Relaxed structures: Mg4In5Ga

In Mg4In5Ga, one Ga atom in 4 was replaced by Ge or Cd. All runs used one cell of 40 atoms, in which the atoms and the lattice relaxed.

Mg4In5Ga (P4/mmm), relaxed in r2SCAN (doubtful: the k-mesh, or the interpolation on it, may be too coarse):
{"group": "P4/mmm", "cell": {"a": 3.239, "c": 21.52}, "sites": [["Ga", "1b", 0, 0, 0.5], ["In", "1c", 0.5, 0.5, 0], ["In", "2h", 0.5, 0.5, 0.1994], ["In", "2h", 0.5, 0.5, 0.3989], ["Mg", "2g", 0, 0, 0.1003], ["Mg", "2g", 0, 0, 0.2982]]}

Mg4In5Ga (P4/mmm), relaxed in PBEsol (doubtful: the k-mesh, or the interpolation on it, may be too coarse):
{"group": "P4/mmm", "cell": {"a": 3.235, "c": 21.331}, "sites": [["Ga", "1b", 0, 0, 0.5], ["In", "1c", 0.5, 0.5, 0], ["In", "2h", 0.5, 0.5, 0.2002], ["In", "2h", 0.5, 0.5, 0.4003], ["Mg", "2g", 0, 0, 0.1005], ["Mg", "2g", 0, 0, 0.2997]]}

Ge substituting for Ga in Mg4In5Ga (P4/mmm), 1 in 4, relaxed in r2SCAN (doubtful: the k-mesh, or the interpolation on it, may be too coarse):
{"group": "I4/mmm", "cell": {"a": 6.524, "c": 42.518}, "sites": [["Ga", "2b", 0, 0, 0.5], ["Ga", "4c", 0, 0.5, 0], ["Ge", "2a", 0, 0, 0], ["In", "8f", 0.25, 0.25, 0.25], ["In", "16m", 0.2496, 0.2496, 0.1493], ["In", "16m", 0.2499, 0.2499, 0.0485], ["Mg", "4e", 0, 0, 0.0992], ["Mg", "4e", 0, 0, 0.1995], ["Mg", "4e", 0, 0, 0.3007], ["Mg", "4e", 0, 0, 0.4005], ["Mg", "8g", 0, 0.5, 0.0992], ["Mg", "8g", 0, 0.5, 0.1994]]}

Ge substituting for Ga in Mg4In5Ga (P4/mmm), 1 in 4, relaxed in PBEsol (doubtful: the k-mesh, or the interpolation on it, may be too coarse):
{"group": "I4/mmm", "cell": {"a": 6.519, "c": 42.086}, "sites": [["Ga", "2b", 0, 0, 0.5], ["Ga", "4c", 0, 0.5, 0], ["Ge", "2a", 0, 0, 0], ["In", "8f", 0.25, 0.25, 0.25], ["In", "16m", 0.2497, 0.2497, 0.1489], ["In", "16m", 0.2498, 0.2498, 0.0481], ["Mg", "4e", 0, 0, 0.0987], ["Mg", "4e", 0, 0, 0.1994], ["Mg", "4e", 0, 0, 0.3007], ["Mg", "4e", 0, 0, 0.4011], ["Mg", "8g", 0, 0.5, 0.0986], ["Mg", "8g", 0, 0.5, 0.1993]]}

Cd substituting for Ga in Mg4In5Ga (P4/mmm), 1 in 4, relaxed in r2SCAN (doubtful: the k-mesh, or the interpolation on it, may be too coarse):
{"group": "I4/mmm", "cell": {"a": 6.48, "c": 43.225}, "sites": [["Cd", "2a", 0, 0, 0], ["Ga", "2b", 0, 0, 0.5], ["Ga", "4c", 0, 0.5, 0], ["In", "8f", 0.25, 0.25, 0.25], ["In", "16m", 0.249, 0.249, 0.4489], ["In", "16m", 0.2499, 0.2499, 0.1506], ["Mg", "4e", 0, 0, 0.1012], ["Mg", "4e", 0, 0, 0.2], ["Mg", "4e", 0, 0, 0.3001], ["Mg", "4e", 0, 0, 0.3987], ["Mg", "8g", 0, 0.5, 0.1012], ["Mg", "8g", 0, 0.5, 0.2]]}

Cd substituting for Ga in Mg4In5Ga (P4/mmm), 1 in 4, relaxed in PBEsol (doubtful: the k-mesh, or the interpolation on it, may be too coarse):
{"group": "I4/mmm", "cell": {"a": 6.465, "c": 42.907}, "sites": [["Cd", "2a", 0, 0, 0], ["Ga", "2b", 0, 0, 0.5], ["Ga", "4c", 0, 0.5, 0], ["In", "8f", 0.25, 0.25, 0.25], ["In", "16m", 0.2492, 0.2492, 0.4495], ["In", "16m", 0.25, 0.25, 0.1503], ["Mg", "4e", 0, 0, 0.1006], ["Mg", "4e", 0, 0, 0.2], ["Mg", "4e", 0, 0, 0.3001], ["Mg", "4e", 0, 0, 0.3992], ["Mg", "8g", 0, 0.5, 0.1007], ["Mg", "8g", 0, 0.5, 0.2]]}
